Relaxed structures: In7P5As2

One point defect at a time was put into In7P5As2: P vacancy (site 3 of 3); In-on-P antisite (site 3 of 3); In vacancy (site 2 of 4). The perfect cell has 28 atoms. Its lattice was held, and the atoms relaxed.

In7P5As2 (P1), relaxed in PBEsol (VASP):
28
Lattice="6.6387 -2.9687 0.0008 -1.3266 5.9374 9.2924 -1.3266 -5.9374 9.2924" pbc="T T T"
In 5.349 -1.745 2.633
As 3.327 -0.212 3.288
In 1.28 -1.708 3.957
P -0.663 -0.215 4.646
In 4.031 -4.677 5.337
In 4.031 1.261 5.337
As 1.986 -3.181 6.005
In -0.038 1.224 6.66
P 4.664 -6.151 7.319
P 4.664 -0.214 7.319
In 2.664 -1.634 8.014
P 0.648 -6.146 8.652
P 0.648 -0.209 8.652
In -1.326 -1.701 9.293
In -1.326 4.236 9.293
P 3.339 -3.178 9.933
P 3.339 2.76 9.933
In 1.321 -4.603 10.571
In 1.321 1.335 10.571
P -0.678 -3.182 11.266
P -0.678 2.755 11.266
In 4.022 -1.745 11.925
As 2 -0.212 12.58
In -0.046 -1.708 13.249
P -1.99 -0.215 13.938
As 0.659 -3.181 15.297
In -1.365 1.224 15.953
In 1.338 -1.634 17.306

A neutral P vacancy (site 3 of 3) in In7P5As2 (P1), 28-atom cell, relaxed in PBEsol (VASP):
27
Lattice="6.6387 -2.9687 0.0008 -1.3266 5.9374 9.2924 -1.3266 -5.9374 9.2924" pbc="T T T"
In 5.326 -1.687 2.638
As 3.409 -0.062 3.458
In 1.333 -1.67 4.034
P 5.957 -3.174 4.634
In 3.996 -4.704 5.27
As 1.845 -3.355 6.008
In -0.038 1.281 6.616
P 4.614 -6.18 7.265
P 4.624 -0.182 7.308
In 2.62 -1.683 7.96
P 0.646 -0.19 8.604
P 0.593 -6.183 8.725
In 5.317 -4.701 9.22
In 5.293 1.179 9.373
P 3.374 -3.184 9.931
P 3.354 2.774 9.931
In 1.346 -4.596 10.625
In 1.413 1.27 10.58
P -0.687 -3.15 11.239
P -0.582 2.704 11.355
In 4.3 -2.04 12.061
As 2.158 -0.368 12.541
In -0.234 -1.411 13.096
In 2.9 -4.304 14.746
As 0.556 -2.995 15.155
In -1.607 0.959 15.89
In 1.273 -1.634 17.29

A neutral In-on-P antisite (site 3 of 3) in In7P5As2 (P1), 28-atom cell, relaxed in PBEsol (VASP):
28
Lattice="6.6387 -2.9687 0.0008 -1.3266 5.9374 9.2924 -1.3266 -5.9374 9.2924" pbc="T T T"
In 5.323 -1.766 2.614
As 3.365 -0.204 3.373
In 1.271 -1.685 3.955
P 5.947 -3.191 4.634
In 3.984 -4.682 5.298
In 4.082 1.098 5.553
As 1.933 -3.195 5.976
In -0.016 1.189 6.653
In -0.148 -4.565 6.826
P 4.564 -6.034 7.371
P 4.675 -0.357 7.477
In 2.612 -1.718 8.038
P 0.679 -6.101 8.647
P 0.652 -0.227 8.656
In -1.314 4.328 9.244
In 5.288 -4.611 9.338
P 3.317 2.779 9.887
P 3.319 -3.156 9.987
In 1.317 1.351 10.55
In 1.381 -4.658 10.62
P -0.676 -3.297 11.153
P -0.6 2.896 11.176
In 4.118 -1.557 11.81
As 1.971 -0.223 12.539
In 0.018 -1.901 13.117
In -1.938 -0.168 13.904
As 0.702 -3.24 15.259
In 1.298 -1.634 17.25

A neutral In vacancy (site 2 of 4) in In7P5As2 (P1), 28-atom cell, relaxed in PBEsol (VASP):
27
Lattice="6.6387 -2.9687 0.0008 -1.3266 5.9374 9.2924 -1.3266 -5.9374 9.2924" pbc="T T T"
In 5.44 -1.659 2.585
As 3.36 -0.185 3.296
In 1.303 -1.698 3.968
P 5.944 -3.196 4.611
In 3.985 -4.771 5.302
As 1.988 -3.2 6.022
In 0.038 1.36 6.534
P 4.669 -0.152 7.268
P 4.659 -6.184 7.36
In 2.699 -1.622 8.022
P 0.683 -0.132 8.595
P 0.647 -6.159 8.664
In -1.27 -1.685 9.331
In 5.305 1.256 9.319
P 3.367 -3.161 9.956
P 3.278 2.708 9.97
In 1.298 -4.562 10.581
In 1.277 1.202 10.729
P -0.736 2.718 11.319
P -0.56 -3.032 11.402
In 3.966 -1.801 12.079
As 1.654 -0.579 12.8
P -1.733 -0.374 13.9
In 2.735 -4.517 14.595
As 0.627 -2.848 14.886
In -1.397 1.165 15.911
In 1.291 -1.716 17.235
